Crystal record: Na2AgAuF8 (Fmmm)

Na2AgAuF8 was derived from NaAgF4 (I4/mcm) by replacing 50% of the Ag by Au in an ordered pattern.

We optimised the atoms and lattice with plane-wave r2SCAN in our DFT code, keeping the symmetry. We then ran the hybrid HSE06 (VASP) on the result. For comparison we relaxed it with PBEsol (our DFT code) and the machine-learned potential PET-MAD-S 1.6.

Computing times, on virtual CPUs of a shared AMD EPYC server
Method | k-points | One run
r2SCAN (our DFT code) | 6×6×6 | 59 s on 1 CPU
PBEsol (our DFT code) | 6×6×6 | 45 s on 1 CPU
MS0 (VASP) | 6×6×6 | not given
r2SCAN+D3(BJ) (our DFT code) | 6×6×6 | 30 s on 1 CPU
HSE06 (VASP) | 4×4×4 | not given
HSE03 (our DFT code) | 4×4×4 | 42 s on 2 CPUs
PET-MAD-S 1.6 | n/a | under 1 s on 1 CPU
One run is the wall time to compute the 12-atom cell from scratch, at fixed geometry with those k-points, plus any analysis of its bands, orbitals and charges, which differs between methods.

The crystal is orthorhombic, Fmmm (No. 69), with a = 7.806 Å, b = 7.923 Å, c = 10.434 Å. Its sites are F 16n (0.179, 0, 0.1285), 16m (0, 0.326, 0.1294); Na 8f (1/4, 1/4, 1/4); Au 4a (0, 0, 0); Ag 4b (0, 0, 1/2). Na has 8 F at 2.40 to 2.42 Å; Ag has 4 F at 1.93 Å; Au has 4 F at 1.94 Å.

At 0 K, r2SCAN finds no imaginary vibration at the zone centre.

Band gap (eV): r2SCAN gives 1.43, HSE06 gives 2.95, PBEsol gives 1.13
Formation energy (eV/atom): r2SCAN gives −1.901, PBEsol gives −1.712, PET-MAD-S 1.6 gives −1.914
Volume per atom (Å³): r2SCAN gives 13.44, PBEsol gives 13.78, PET-MAD-S 1.6 gives 13.49
Mean static permittivity: r2SCAN gives 5.0
Bulk modulus (GPa): PBEsol gives 33, PET-MAD-S 1.6 gives 41
Harmonic-mean hole mass (m_e): r2SCAN gives 2.58
Mean electronic permittivity: r2SCAN gives 2.58
Shear modulus (GPa): PBEsol gives 17, PET-MAD-S 1.6 gives 21
Debye temperature from elasticity (K): PBEsol gives 256, PET-MAD-S 1.6 gives 284

In r2SCAN the gap is direct; the valence edge is mainly F p and Au d; the conduction edge is mainly F p and Ag d. Local-orbital LDA in the program SIESTA disagrees on the volume per atom, giving 12.43 Å³.